Orthorhombic NaLaSn2O6 from first principles

This crystal was modelled from NaLaZr2O6 (Cm; itself made from BaTiO3 by substitution) by relaxing it anew from a structure of space group Imm2, then replacing Zr by Sn.

Method
r2SCAN: meta-GGA DFT (VASP), gave the structure
HSE06@PBE: hybrid DFT (GPAW), at the r2SCAN geometry
PBEsol: plane-wave DFT (VASP), relaxed for itself

Computing times, on virtual CPUs of a shared Intel Xeon server
Method | k-points | One run
r2SCAN (VASP) | 6×6×6 | not given
PBEsol (VASP) | 6×6×6 | not given
HSE06@PBE (GPAW) | 4×4×4 | 4.5 min on 8 CPUs
One run is the wall time to compute the 10-atom cell from scratch, at fixed geometry with those k-points, plus any analysis of its bands, orbitals and charges, which differs between methods.

Properties
Band gap (eV): r2SCAN gives 2.86, HSE06@PBE gives 3.73, PBEsol gives 2.14
Formation energy (eV/atom): r2SCAN gives −2.385, PBEsol gives −2.216
Volume per atom (Å³): r2SCAN gives 12.87, PBEsol gives 12.87
Harmonic-mean electron mass (m_e): r2SCAN gives 0.401, PBEsol gives 0.411

In r2SCAN the gap is indirect; the valence edge is mainly O p; the conduction edge is mainly Sn s, O s and O p.

Stability
At 0 K, the machine-learned potential SevenNet-0 finds it unstable, with imaginary vibration in a supercell of 80 atoms (down to 95i cm⁻¹).

Structure
The crystal is orthorhombic (Imm2). Its primitive cell in fractional coordinates:
a, b, c = 5.659, 5.659, 5.659 Å; α, β, γ = 119.68°, 90.48°, 119.76°
O 0.4441 0.5015 0.4499
O 0.0516 0.9942 0.5501
O 0.4441 0.9942 0.9427
O 0.0516 0.5015 0.0573
O 0.9055 0.9055 0
O 0.5995 0.0995 0.5
Na 0.4842 0.4842 0
Sn 0.7532 0.0019 0.7514
Sn 0.2505 0.0019 0.2486
La 0.0156 0.5156 0.5

Na has 5 O at 2.39 to 2.52 Å; La has 5 O at 2.36 to 2.48 Å; Sn has 6 O at 2.05 to 2.08 Å.